Relaxed structures: Co2CuAl

The outermost plane of Al on both faces of a (001) film of Co2CuAl was replaced by Ti, Zn or In. The film has 16 atoms in its cell. They relaxed, at the in-plane lattice that an earlier step gave it.

A (001) film of Co2CuAl, about 8 Å thick (on the ordered crystal's own axes), spin-polarized, relaxed in PBEsol:
16
Lattice="5.0026 0 0 -2.4822 4.3433 0 0 0 19.2304" pbc="T T F"
Al 0.459 1.892 6.252
Cu 1.73 4.089 6.429
Co 2.944 1.933 6.687
Co -0.775 4.077 6.665
Cu -0.681 1.193 8.567
Co 1.778 1.199 8.587
Co -1.919 3.371 8.597
Al 0.615 3.391 8.551
Co 0.462 0.404 10.644
Co 1.677 2.575 10.634
Cu 2.921 0.41 10.663
Al -0.857 2.555 10.679
Co 1.817 4.013 12.543
Co 0.532 1.869 12.566
Cu 3.03 1.857 12.801
Al -0.701 4.055 12.978

A (001) film of Co2CuAl, about 8 Å thick (on the ordered crystal's own axes), with Ti for the outermost Al, spin-polarized, relaxed in PBEsol:
16
Lattice="5.0026 0 0 -2.4822 4.3433 0 0 0 19.7261" pbc="T T F"
Ti 0.745 1.714 6.548
Cu 1.759 4.052 6.703
Co 3.038 1.912 6.909
Co -0.731 3.973 6.865
Co 1.77 1.217 8.831
Cu 4.315 1.186 8.832
Al 0.59 3.389 8.797
Co 3.072 3.367 8.828
Co 0.47 0.386 10.895
Cu 2.928 0.417 10.895
Al -0.832 2.557 10.929
Co 1.689 2.579 10.898
Co 1.722 4.035 12.817
Co 0.489 1.973 12.861
Cu 3.002 1.894 13.023
Ti -0.987 4.232 13.179

A (001) film of Co2CuAl, about 8 Å thick (on the ordered crystal's own axes), with Zn for the outermost Al, spin-polarized, relaxed in PBEsol:
16
Lattice="5.0026 0 0 -2.4822 4.3433 0 0 0 19.7261" pbc="T T F"
Zn 0.42 1.972 6.482
Cu 1.714 4.153 6.688
Co 2.905 1.989 6.942
Co -0.797 4.169 6.917
Cu -0.684 1.211 8.808
Co -1.914 3.391 8.844
Al 0.62 3.385 8.782
Co 1.793 1.202 8.854
Co 0.447 0.401 10.873
Cu 2.924 0.393 10.918
Al -0.862 2.562 10.944
Co 1.671 2.555 10.882
Co 0.555 1.778 12.809
Co 1.856 3.957 12.784
Cu 3.046 1.793 13.038
Zn -0.662 3.974 13.244

A (001) film of Co2CuAl, about 8 Å thick (on the ordered crystal's own axes), with In for the outermost Al, spin-polarized, relaxed in PBEsol:
16
Lattice="5.0026 0 0 -2.4822 4.3433 0 0 0 19.7261" pbc="T T F"
In 0.363 2.031 5.994
Cu 1.678 4.186 6.683
Co 2.858 2.009 6.949
Co -0.848 4.206 6.933
Cu 4.303 1.208 8.799
Al 0.599 3.364 8.758
Co 1.782 1.19 8.876
Co 3.064 3.381 8.853
Co 0.458 0.413 10.851
Cu 2.939 0.395 10.927
Co 1.696 2.566 10.874
Al -0.841 2.583 10.968
Co 0.605 1.74 12.793
Co 1.902 3.937 12.777
Cu 3.082 1.761 13.043
In -0.605 3.915 13.732
